Relaxed structures: Sn2OH2

Biaxial strain was applied to Sn2OH2 in the (010) plane. Positive strain is tensile. Indices refer to the conventional cell of the ordered crystal (C2/m). The atoms and the rest of the lattice relaxed, so that the only stress is the imposed one.

Sn2OH2 (C2/m), -1.5% biaxial strain in the (010) plane, relaxed in rev-vdW-DF2 (VASP):
{"group": "C2/m", "cell": {"a": 8.914, "b": 7.718, "c": 4.805, "beta": 94.98}, "sites": [["H", "8j", 0.1823, 0.3256, 0.2346], ["O", "4i", 0.1019, 0.5, 0.7224], ["Sn", "4h", 0, 0.286, 0.5], ["Sn", "4i", 0.2166, 0, 0.9656]]}

Sn2OH2 (C2/m), -0.75% biaxial strain in the (010) plane, relaxed in rev-vdW-DF2 (VASP):
{"group": "C2/m", "cell": {"a": 8.982, "b": 7.705, "c": 4.842, "beta": 94.98}, "sites": [["H", "8j", 0.1798, 0.3261, 0.232], ["O", "4i", 0.1027, 0.5, 0.7198], ["Sn", "4h", 0, 0.286, 0.5], ["Sn", "4i", 0.2188, 0, 0.9659]]}

Sn2OH2 (C2/m), +0.75% biaxial strain in the (010) plane, relaxed in rev-vdW-DF2 (VASP):
{"group": "C2/m", "cell": {"a": 9.118, "b": 7.687, "c": 4.915, "beta": 94.98}, "sites": [["H", "8j", 0.1741, 0.327, 0.2264], ["O", "4i", 0.1046, 0.5, 0.7144], ["Sn", "4h", 0, 0.2862, 0.5], ["Sn", "4i", 0.2235, 0, 0.9661]]}

Sn2OH2 (C2/m), +1.5% biaxial strain in the (010) plane, relaxed in rev-vdW-DF2 (VASP):
{"group": "C2/m", "cell": {"a": 9.186, "b": 7.685, "c": 4.952, "beta": 94.98}, "sites": [["H", "8j", 0.1704, 0.3274, 0.223], ["O", "4i", 0.1057, 0.5, 0.7111], ["Sn", "4h", 0, 0.2864, 0.5], ["Sn", "4i", 0.2263, 0, 0.9658]]}

Sn2OH2 (C2/m), +1.5% biaxial strain in the (010) plane, other dimensions held, relaxed in rev-vdW-DF2 (VASP):
{"group": "C2/m", "cell": {"a": 9.186, "b": 7.696, "c": 4.952, "beta": 94.98}, "sites": [["H", "8j", 0.1702, 0.3276, 0.2221], ["O", "4i", 0.106, 0.5, 0.7105], ["Sn", "4h", 0, 0.2867, 0.5], ["Sn", "4i", 0.2263, 0, 0.9659]]}
